Relaxed structures: Ba2H3Br

In Ba2H3Br, a fraction x of the Ba atoms was replaced by Sr. Every composition used one cell of 12 atoms with 4 of these sites, and the atoms and the lattice relaxed.

Ba2H3Br (P-3m1), relaxed in optPBE-vdW (VASP):
{"group": "P-3m1", "cell": {"a": 4.468, "c": 7.665}, "sites": [["Ba", "2d", "1/3", "2/3", 0.8036], ["Br", "1b", 0, 0, 0.5], ["H", "1a", 0, 0, 0], ["H", "2d", "1/3", "2/3", 0.152]]}

Ba2H3Br (started in P-3m1), relaxed in WC (GPAW):
{"group": "C2/m", "cell": {"a": 7.61, "b": 4.393, "c": 7.472, "beta": 90.01}, "sites": [["Ba", "4i", 0.1667, 0.5, 0.1987], ["Br", "2c", 0, 0, 0.5], ["H", "2a", 0, 0, 0], ["H", "4i", 0.1667, 0.5, 0.8486]]}

Ba3SrH6Br2 (Cm), relaxed in PBEsol (our DFT code):
{"group": "Cm", "cell": {"a": 16.574, "b": 4.318, "c": 7.478, "beta": 116.8}, "sites": [["Ba", "2a", 0.0989, 0, 0.7648], ["Ba", "2a", 0.0998, 0.5, 0.2678], ["Ba", "2a", 0.4008, 0, 0.7331], ["Br", "2a", 0.2526, 0.5, 0.7601], ["Br", "2a", 0.2548, 0, 0.2477], ["H", "2a", 0.0021, 0.5, 0.5038], ["H", "2a", 0.0686, 0, 0.4006], ["H", "2a", 0.075, 0.5, 0.9103], ["H", "2a", 0.4221, 0.5, 0.5751], ["H", "2a", 0.4226, 0, 0.101], ["H", "2a", 0.4984, 0.5, 0.9986], ["Sr", "2a", 0.4045, 0.5, 0.2371]]}

Ba3SrH6Br2 (Cm), relaxed in optPBE-vdW (VASP):
{"group": "Cm", "cell": {"a": 16.977, "b": 4.402, "c": 7.612, "beta": 116.59}, "sites": [["Ba", "2a", 0.0985, 0.5, 0.2663], ["Ba", "2a", 0.4011, 0, 0.7329], ["Ba", "2a", 0.4019, 0.5, 0.236], ["Br", "2a", 0.2458, 0.5, 0.7522], ["Br", "2a", 0.2476, 0, 0.2406], ["H", "2a", 0.0028, 0, 0.003], ["H", "2a", 0.078, 0.5, 0.8986], ["H", "2a", 0.0784, 0, 0.4264], ["H", "2a", 0.4246, 0, 0.0887], ["H", "2a", 0.4305, 0.5, 0.599], ["H", "2a", 0.4967, 0, 0.4943], ["Sr", "2a", 0.094, 0, 0.7619]]}

BaSrH3Br (C2/m), relaxed in PBEsol (our DFT code):
{"group": "C2/m", "cell": {"a": 16.29, "b": 4.234, "c": 7.387, "beta": 116.49}, "sites": [["Ba", "4i", 0.1008, 0, 0.4341], ["Br", "4i", 0.2468, 0, 0.2307], ["H", "2a", 0, 0, 0], ["H", "2d", 0, 0.5, 0.5], ["H", "4i", 0.0727, 0.5, 0.2291], ["H", "4i", 0.0772, 0, 0.7542], ["Sr", "4i", 0.0948, 0.5, 0.9298]]}

BaSrH3Br (C2/m), relaxed in optPBE-vdW (VASP):
{"group": "C2/m", "cell": {"a": 16.706, "b": 4.313, "c": 7.519, "beta": 116.36}, "sites": [["Ba", "4i", 0.0999, 0, 0.4332], ["Br", "4i", 0.2472, 0, 0.2324], ["H", "2a", 0, 0, 0], ["H", "2d", 0, 0.5, 0.5], ["H", "4i", 0.0733, 0.5, 0.2295], ["H", "4i", 0.0776, 0, 0.7548], ["Sr", "4i", 0.0935, 0.5, 0.9286]]}

BaSrH3Br (C2/m), relaxed in WC (GPAW):
{"group": "C2/m", "cell": {"a": 16.291, "b": 4.238, "c": 7.389, "beta": 116.53}, "sites": [["Ba", "4i", 0.1011, 0, 0.4344], ["Br", "4i", 0.2468, 0, 0.2299], ["H", "2a", 0, 0, 0], ["H", "2d", 0, 0.5, 0.5], ["H", "4i", 0.0731, 0.5, 0.229], ["H", "4i", 0.0774, 0, 0.7547], ["Sr", "4i", 0.0948, 0.5, 0.9294]]}

BaSrH3Br (C2/m), relaxed in r2SCAN+D3(BJ) (our DFT code):
{"group": "C2/m", "cell": {"a": 16.47, "b": 4.27, "c": 7.45, "beta": 116.42}, "sites": [["Ba", "4i", 0.1003, 0, 0.4335], ["Br", "4i", 0.2471, 0, 0.231], ["H", "2a", 0, 0, 0], ["H", "2d", 0, 0.5, 0.5], ["H", "4i", 0.0735, 0.5, 0.2295], ["H", "4i", 0.078, 0, 0.7553], ["Sr", "4i", 0.0943, 0.5, 0.9293]]}

BaSr3H6Br2 (Cm), relaxed in PBEsol (our DFT code):
{"group": "Cm", "cell": {"a": 16.131, "b": 4.179, "c": 7.247, "beta": 116.65}, "sites": [["Ba", "2a", 0.1013, 0, 0.4344], ["Br", "2a", 0.252, 0, 0.2428], ["Br", "2a", 0.2558, 0.5, 0.7652], ["H", "2a", 0.0015, 0.5, 0.5027], ["H", "2a", 0.0721, 0.5, 0.2262], ["H", "2a", 0.0723, 0, 0.75], ["H", "2a", 0.4211, 0.5, 0.2568], ["H", "2a", 0.4235, 0, 0.7551], ["H", "2a", 0.4975, 0.5, 0.9982], ["Sr", "2a", 0.0947, 0.5, 0.927], ["Sr", "2a", 0.4035, 0.5, 0.5708], ["Sr", "2a", 0.4046, 0, 0.0707]]}

BaSr3H6Br2 (Cm), relaxed in optPBE-vdW (VASP):
{"group": "Cm", "cell": {"a": 16.534, "b": 4.258, "c": 7.372, "beta": 116.47}, "sites": [["Ba", "2a", 0.1005, 0, 0.4335], ["Br", "2a", 0.252, 0, 0.2436], ["Br", "2a", 0.2553, 0.5, 0.7638], ["H", "2a", 0.0026, 0.5, 0.5038], ["H", "2a", 0.0726, 0.5, 0.2258], ["H", "2a", 0.073, 0, 0.7516], ["H", "2a", 0.4208, 0.5, 0.2573], ["H", "2a", 0.4232, 0, 0.7541], ["H", "2a", 0.4961, 0.5, 0.997], ["Sr", "2a", 0.0937, 0.5, 0.9255], ["Sr", "2a", 0.4047, 0.5, 0.5725], ["Sr", "2a", 0.4056, 0, 0.0714]]}

Sr2H3Br (started in P-3m1), relaxed in PBEsol (our DFT code):
{"group": "C2/m", "cell": {"a": 7.123, "b": 4.112, "c": 7.091, "beta": 90.01}, "sites": [["Br", "2c", 0, 0, 0.5], ["H", "2a", 0, 0, 0], ["H", "4i", 0.1667, 0.5, 0.8485], ["Sr", "4i", 0.1667, 0.5, 0.1928]]}

Sr2H3Br (P-3m1), relaxed in optPBE-vdW (VASP):
{"group": "P-3m1", "cell": {"a": 4.185, "c": 7.282}, "sites": [["Br", "1b", 0, 0, 0.5], ["H", "1a", 0, 0, 0], ["H", "2d", "1/3", "2/3", 0.1522], ["Sr", "2d", "1/3", "2/3", 0.8093]]}

Sr2H3Br (started in P-3m1), relaxed in WC (GPAW):
{"group": "C2/m", "cell": {"a": 7.119, "b": 4.109, "c": 7.083, "beta": 90.01}, "sites": [["Br", "2c", 0, 0, 0.5], ["H", "2a", 0, 0, 0], ["H", "4i", 0.1667, 0.5, 0.8478], ["Sr", "4i", 0.1667, 0.5, 0.193]]}

Sr2H3Br (P-3m1), relaxed in r2SCAN+D3(BJ) (our DFT code):
{"group": "P-3m1", "cell": {"a": 4.138, "c": 7.164}, "sites": [["Br", "1b", 0, 0, 0.5], ["H", "1a", 0, 0, 0], ["H", "2d", "1/3", "2/3", 0.1528], ["Sr", "2d", "1/3", "2/3", 0.8081]]}
